Computed properties of CoV2RuO6 (R3)

CoV2RuO6 was modelled from TiV2RuO6 (R3; itself made from TiVO3 by substitution) by replacing Ti by Co.

Structure relaxed by r2SCAN in the program VASP. Also run on that structure: LDA (VASP). Relaxed separately: PBEsol (Quantum ESPRESSO) and the machine-learned potential PET-OMat-S.

Computing times, on virtual CPUs of a shared Intel Xeon server
Method | k-points | One run
r2SCAN (VASP) | 8×8×8 | not given
PBEsol (Quantum ESPRESSO) | 8×8×8 | 4.5 min on 16 CPUs
LDA (VASP) | 8×8×8 | not given
PET-OMat-S | n/a | under 1 s on 1 CPU
One run is the wall time to compute the 10-atom cell from scratch, at fixed geometry with those k-points, plus any analysis of its bands, orbitals and charges, which differs between methods.

r2SCAN tends to overstate a metal's moments. r2SCAN often misses the gap of magnetic compounds like this one. The density of states is a broadened average over interpolated bands, and can be 20% or more from the value at the Fermi level itself. The spins were started parallel, and another order may lie lower.

data_CoV2RuO6
_symmetry_space_group_name_H-M 'R3'
_symmetry_Int_Tables_number 146
_cell_length_a 4.93
_cell_length_b 4.93
_cell_length_c 14.166
_cell_angle_alpha 90
_cell_angle_beta 90
_cell_angle_gamma 120
loop_
_atom_site_label
_atom_site_fract_x
_atom_site_fract_y
_atom_site_fract_z
O1 0.3414 0.0272 0.0831
O2 0.3085 0.3274 0.2486
Co1 0 0 0.8525
V1 0 0 0.656
V2 0 0 0.1539
Ru1 0 0 0.3426

Property | Method and value
Spin moment per atom (μB) | PBEsol gives 0.30, LDA gives 0.30
Volume per atom (Å³) | PET-OMat-S gives 10.52
Density of states at E_F (states/eV per atom) | PBEsol gives 0.51, LDA gives 0.61

At 0 K, PET-OMat-S finds almost no stiffness against one strain.